Relaxed structures: SiC

Biaxial strain was applied to SiC in the (10-10) plane. Positive strain is tensile. The atoms and the rest of the lattice relaxed, so that the only stress is the imposed one.

SiC (P3m1), -0.5% biaxial strain in the (10-10) plane, relaxed in r2SCAN (VASP):
{"group": "Cm", "cell": {"a": 5.338, "b": 3.062, "c": 47.597, "beta": 90.02}, "sites": [["C", "2a", 0.0003, 0, 0.7763], ["C", "2a", 0.0009, 0, 0.9869], ["C", "2a", 0.0015, 0, 0.1975], ["C", "2a", 0.1652, 0.5, 0.8817], ["C", "2a", 0.1658, 0.5, 0.0922], ["C", "2a", 0.1664, 0.5, 0.3026], ["C", "2a", 0.1668, 0.5, 0.4079], ["C", "2a", 0.1671, 0.5, 0.5132], ["C", "2a", 0.1678, 0.5, 0.7238], ["C", "2a", 0.3321, 0, 0.6185], ["C", "2a", 0.3328, 0, 0.8289], ["C", "2a", 0.3331, 0, 0.9342], ["C", "2a", 0.3333, 0, 0.0395], ["C", "2a", 0.3336, 0, 0.1447], ["C", "2a", 0.3339, 0, 0.25], ["C", "2a", 0.3346, 0, 0.4607], ["C", "2a", 0.4989, 0.5, 0.3554], ["C", "2a", 0.4996, 0.5, 0.5657], ["C", "2a", 0.5, 0.5, 0.671], ["Si", "2a", 0.0003, 0, 0.9473], ["Si", "2a", 0.0006, 0, 0.7368], ["Si", "2a", 0.0009, 0, 0.1579], ["Si", "2a", 0.1656, 0.5, 0.842], ["Si", "2a", 0.1662, 0.5, 0.0526], ["Si", "2a", 0.1662, 0.5, 0.3684], ["Si", "2a", 0.1668, 0.5, 0.2631], ["Si", "2a", 0.1672, 0.5, 0.6842], ["Si", "2a", 0.1674, 0.5, 0.4737], ["Si", "2a", 0.3324, 0, 0.5789], ["Si", "2a", 0.3325, 0, 0.8947], ["Si", "2a", 0.3331, 0, 0.1052], ["Si", "2a", 0.3331, 0, 0.7894], ["Si", "2a", 0.3337, 0, 0], ["Si", "2a", 0.334, 0, 0.421], ["Si", "2a", 0.3343, 0, 0.2105], ["Si", "2a", 0.4993, 0.5, 0.3158], ["Si", "2a", 0.4994, 0.5, 0.6315], ["Si", "2a", 0.4999, 0.5, 0.5262]]}

SiC (P3m1), -0.5% biaxial strain in the (10-10) plane, relaxed in PBE (GPAW):
{"group": "Cm", "cell": {"a": 5.377, "b": 3.084, "c": 47.935, "beta": 90.02}, "sites": [["C", "2a", 0.0003, 0, 0.7763], ["C", "2a", 0.0009, 0, 0.987], ["C", "2a", 0.0015, 0, 0.1975], ["C", "2a", 0.1652, 0.5, 0.8817], ["C", "2a", 0.1657, 0.5, 0.0922], ["C", "2a", 0.1664, 0.5, 0.3026], ["C", "2a", 0.1667, 0.5, 0.4079], ["C", "2a", 0.1672, 0.5, 0.5132], ["C", "2a", 0.1679, 0.5, 0.7238], ["C", "2a", 0.3321, 0, 0.6185], ["C", "2a", 0.3328, 0, 0.8289], ["C", "2a", 0.3331, 0, 0.9342], ["C", "2a", 0.3334, 0, 0.0395], ["C", "2a", 0.3336, 0, 0.1447], ["C", "2a", 0.3339, 0, 0.25], ["C", "2a", 0.3347, 0, 0.4607], ["C", "2a", 0.4988, 0.5, 0.3554], ["C", "2a", 0.4996, 0.5, 0.5657], ["C", "2a", 0.5, 0.5, 0.671], ["Si", "2a", 0.0003, 0, 0.9473], ["Si", "2a", 0.0007, 0, 0.7368], ["Si", "2a", 0.0009, 0, 0.1579], ["Si", "2a", 0.1656, 0.5, 0.842], ["Si", "2a", 0.1661, 0.5, 0.0526], ["Si", "2a", 0.1661, 0.5, 0.3684], ["Si", "2a", 0.1667, 0.5, 0.2631], ["Si", "2a", 0.1673, 0.5, 0.6842], ["Si", "2a", 0.1675, 0.5, 0.4737], ["Si", "2a", 0.3324, 0, 0.5789], ["Si", "2a", 0.3325, 0, 0.8947], ["Si", "2a", 0.333, 0, 0.1052], ["Si", "2a", 0.3331, 0, 0.7894], ["Si", "2a", 0.3337, 0, 0], ["Si", "2a", 0.334, 0, 0.421], ["Si", "2a", 0.3343, 0, 0.2105], ["Si", "2a", 0.4992, 0.5, 0.3158], ["Si", "2a", 0.4994, 0.5, 0.6315], ["Si", "2a", 0.4999, 0.5, 0.5262]]}

SiC (P3m1), +1% biaxial strain in the (10-10) plane, other dimensions held, relaxed in r2SCAN (VASP):
{"group": "Cm", "cell": {"a": 5.33, "b": 3.108, "c": 48.314, "beta": 90.0}, "sites": [["C", "2a", 0.0001, 0, 0.329], ["C", "2a", 0.0006, 0, 0.4343], ["C", "2a", 0.0016, 0, 0.6447], ["C", "2a", 0.165, 0.5, 0.2762], ["C", "2a", 0.166, 0.5, 0.4868], ["C", "2a", 0.1665, 0.5, 0.5922], ["C", "2a", 0.167, 0.5, 0.6974], ["C", "2a", 0.1679, 0.5, 0.9078], ["C", "2a", 0.1688, 0.5, 0.1184], ["C", "2a", 0.3314, 0, 0.5394], ["C", "2a", 0.3324, 0, 0.75], ["C", "2a", 0.3329, 0, 0.8553], ["C", "2a", 0.3333, 0, 0.9606], ["C", "2a", 0.3337, 0, 0.0659], ["C", "2a", 0.3341, 0, 0.1712], ["C", "2a", 0.3352, 0, 0.3815], ["C", "2a", 0.4978, 0.5, 0.8025], ["C", "2a", 0.4986, 0.5, 0.0131], ["C", "2a", 0.4995, 0.5, 0.2237], ["Si", "2a", 0.0001, 0, 0.4737], ["Si", "2a", 0.0009, 0, 0.3684], ["Si", "2a", 0.0011, 0, 0.6842], ["Si", "2a", 0.1656, 0.5, 0.5263], ["Si", "2a", 0.1659, 0.5, 0.3158], ["Si", "2a", 0.1665, 0.5, 0.7369], ["Si", "2a", 0.1674, 0.5, 0.9474], ["Si", "2a", 0.1674, 0.5, 0.6316], ["Si", "2a", 0.1682, 0.5, 0.1579], ["Si", "2a", 0.3319, 0, 0.7894], ["Si", "2a", 0.3324, 0, 0.5789], ["Si", "2a", 0.3328, 0, 0], ["Si", "2a", 0.3336, 0, 0.2106], ["Si", "2a", 0.3337, 0, 0.8947], ["Si", "2a", 0.3346, 0, 0.1053], ["Si", "2a", 0.3346, 0, 0.4211], ["Si", "2a", 0.4987, 0.5, 0.8421], ["Si", "2a", 0.4991, 0.5, 0.2631], ["Si", "2a", 0.4996, 0.5, 0.0526]]}

SiC (P3m1), +1% biaxial strain in the (10-10) plane, other dimensions held, relaxed in PBE (GPAW):
{"group": "Cm", "cell": {"a": 5.368, "b": 3.13, "c": 48.658, "beta": 90.0}, "sites": [["C", "2a", 0, 0, 0.329], ["C", "2a", 0.0005, 0, 0.4343], ["C", "2a", 0.0017, 0, 0.6447], ["C", "2a", 0.1649, 0.5, 0.2762], ["C", "2a", 0.166, 0.5, 0.4869], ["C", "2a", 0.1666, 0.5, 0.5922], ["C", "2a", 0.1671, 0.5, 0.6974], ["C", "2a", 0.168, 0.5, 0.9078], ["C", "2a", 0.1687, 0.5, 0.1184], ["C", "2a", 0.3315, 0, 0.5394], ["C", "2a", 0.3325, 0, 0.75], ["C", "2a", 0.333, 0, 0.8553], ["C", "2a", 0.3333, 0, 0.9606], ["C", "2a", 0.3337, 0, 0.0659], ["C", "2a", 0.334, 0, 0.1711], ["C", "2a", 0.3351, 0, 0.3815], ["C", "2a", 0.4979, 0.5, 0.8025], ["C", "2a", 0.4986, 0.5, 0.0131], ["C", "2a", 0.4995, 0.5, 0.2237], ["Si", "2a", 0.0001, 0, 0.4737], ["Si", "2a", 0.0009, 0, 0.3684], ["Si", "2a", 0.0012, 0, 0.6842], ["Si", "2a", 0.1656, 0.5, 0.5263], ["Si", "2a", 0.1658, 0.5, 0.3158], ["Si", "2a", 0.1666, 0.5, 0.7369], ["Si", "2a", 0.1674, 0.5, 0.9474], ["Si", "2a", 0.1674, 0.5, 0.6316], ["Si", "2a", 0.1682, 0.5, 0.1579], ["Si", "2a", 0.3321, 0, 0.7894], ["Si", "2a", 0.3324, 0, 0.5789], ["Si", "2a", 0.3328, 0, 0], ["Si", "2a", 0.3336, 0, 0.2106], ["Si", "2a", 0.3338, 0, 0.8947], ["Si", "2a", 0.3345, 0, 0.1053], ["Si", "2a", 0.3346, 0, 0.4211], ["Si", "2a", 0.4988, 0.5, 0.8421], ["Si", "2a", 0.4991, 0.5, 0.2631], ["Si", "2a", 0.4995, 0.5, 0.0526]]}
